Relaxed structures: PbMgSSe

The Mg and Pb atoms of PbMgSSe were arranged in different patterns on the sites that they share. All patterns used one cell of 16 atoms with 8 of these sites, and the atoms and the lattice relaxed.

PbMgSSe (R-3m), relaxed in HSE06 (VASP):
{"group": "R-3m", "cell": {"a": 4.004, "c": 40.199}, "sites": [["Mg", "6c", 0, 0, 0.1282], ["Pb", "6c", 0, 0, 0.3814], ["S", "6c", 0, 0, 0.2392], ["Se", "3a", 0, 0, 0], ["Se", "3b", 0, 0, 0.5]]}

PbMgSSe (R3m), R3m order with 50% unlike pairs, relaxed in HSE06 (VASP):
{"group": "R3m", "cell": {"a": 4.005, "c": 20.13}, "sites": [["Mg", "3a", 0, 0, 0.7548], ["Pb", "3a", 0, 0, 0.2482], ["S", "3a", 0, 0, 0.4864], ["Se", "3a", 0, 0, 0.0105]]}

PbMgSSe (R3m), R3m order with 50% unlike pairs, relaxed in PBEsol (VASP):
{"group": "R3m", "cell": {"a": 3.984, "c": 19.993}, "sites": [["Mg", "3a", 0, 0, 0.2453], ["Pb", "3a", 0, 0, 0.7521], ["S", "3a", 0, 0, 0.5132], ["Se", "3a", 0, 0, 0.9893]]}

PbMgSSe (R3m), R3m order with 50% unlike pairs, relaxed in r2SCAN (VASP):
{"group": "R3m", "cell": {"a": 4.006, "c": 20.229}, "sites": [["Mg", "3a", 0, 0, 0.7548], ["Pb", "3a", 0, 0, 0.2483], ["S", "3a", 0, 0, 0.4862], ["Se", "3a", 0, 0, 0.0107]]}

PbMgSSe (R3m), R3m order with 25% unlike pairs, relaxed in HSE06 (VASP):
{"group": "R3m", "cell": {"a": 4.004, "c": 80.455}, "sites": [["Mg", "3a", 0, 0, 0.1826], ["Mg", "3a", 0, 0, 0.442], ["Mg", "3a", 0, 0, 0.692], ["Mg", "3a", 0, 0, 0.8109], ["Pb", "3a", 0, 0, 0.0655], ["Pb", "3a", 0, 0, 0.3155], ["Pb", "3a", 0, 0, 0.5559], ["Pb", "3a", 0, 0, 0.9373], ["S", "3a", 0, 0, 0.1259], ["S", "3a", 0, 0, 0.3754], ["S", "3a", 0, 0, 0.626], ["S", "3a", 0, 0, 0.8658], ["Se", "3a", 0, 0, 0.0063], ["Se", "3a", 0, 0, 0.2463], ["Se", "3a", 0, 0, 0.4962], ["Se", "3a", 0, 0, 0.7564]]}

PbMgSSe (R3m), R3m order with 25% unlike pairs, relaxed in PBEsol (VASP):
{"group": "R3m", "cell": {"a": 3.981, "c": 79.981}, "sites": [["Mg", "3a", 0, 0, 0.1891], ["Mg", "3a", 0, 0, 0.3081], ["Mg", "3a", 0, 0, 0.5582], ["Mg", "3a", 0, 0, 0.8172], ["Pb", "3a", 0, 0, 0.0627], ["Pb", "3a", 0, 0, 0.444], ["Pb", "3a", 0, 0, 0.6847], ["Pb", "3a", 0, 0, 0.9347], ["S", "3a", 0, 0, 0.134], ["S", "3a", 0, 0, 0.3739], ["S", "3a", 0, 0, 0.6247], ["S", "3a", 0, 0, 0.874], ["Se", "3a", 0, 0, 0.2438], ["Se", "3a", 0, 0, 0.5036], ["Se", "3a", 0, 0, 0.7536], ["Se", "3a", 0, 0, 0.9937]]}

PbMgSSe (R3m), R3m order with 25% unlike pairs, relaxed in r2SCAN (VASP):
{"group": "R3m", "cell": {"a": 4.005, "c": 80.863}, "sites": [["Mg", "3a", 0, 0, 0.1891], ["Mg", "3a", 0, 0, 0.308], ["Mg", "3a", 0, 0, 0.558], ["Mg", "3a", 0, 0, 0.8174], ["Pb", "3a", 0, 0, 0.0627], ["Pb", "3a", 0, 0, 0.4441], ["Pb", "3a", 0, 0, 0.6845], ["Pb", "3a", 0, 0, 0.9345], ["S", "3a", 0, 0, 0.1343], ["S", "3a", 0, 0, 0.3739], ["S", "3a", 0, 0, 0.6247], ["S", "3a", 0, 0, 0.874], ["Se", "3a", 0, 0, 0.2436], ["Se", "3a", 0, 0, 0.5038], ["Se", "3a", 0, 0, 0.7538], ["Se", "3a", 0, 0, 0.9936]]}

PbMgSSe (R-3m), R3m order with 12% unlike pairs, relaxed in HSE06 (VASP):
{"group": "R-3m", "cell": {"a": 4.001, "c": 80.451}, "sites": [["Mg", "6c", 0, 0, 0.1844], ["Mg", "6c", 0, 0, 0.4439], ["Pb", "6c", 0, 0, 0.0705], ["Pb", "6c", 0, 0, 0.3109], ["S", "3a", 0, 0, 0], ["S", "3b", 0, 0, 0.5], ["S", "6c", 0, 0, 0.2398], ["Se", "6c", 0, 0, 0.1298], ["Se", "6c", 0, 0, 0.3798]]}

PbMgSSe (R-3m), R3m order with 12% unlike pairs, relaxed in PBEsol (VASP):
{"group": "R-3m", "cell": {"a": 3.976, "c": 80.035}, "sites": [["Mg", "6c", 0, 0, 0.1845], ["Mg", "6c", 0, 0, 0.4436], ["Pb", "6c", 0, 0, 0.0703], ["Pb", "6c", 0, 0, 0.311], ["S", "3a", 0, 0, 0], ["S", "3b", 0, 0, 0.5], ["S", "6c", 0, 0, 0.24], ["Se", "6c", 0, 0, 0.1296], ["Se", "6c", 0, 0, 0.3797]]}

PbMgSSe (R-3m), R3m order with 12% unlike pairs, relaxed in r2SCAN (VASP):
{"group": "R-3m", "cell": {"a": 4.003, "c": 80.854}, "sites": [["Mg", "6c", 0, 0, 0.1844], ["Mg", "6c", 0, 0, 0.4439], ["Pb", "6c", 0, 0, 0.0705], ["Pb", "6c", 0, 0, 0.3109], ["S", "3a", 0, 0, 0], ["S", "3b", 0, 0, 0.5], ["S", "6c", 0, 0, 0.2397], ["Se", "6c", 0, 0, 0.1298], ["Se", "6c", 0, 0, 0.3798]]}
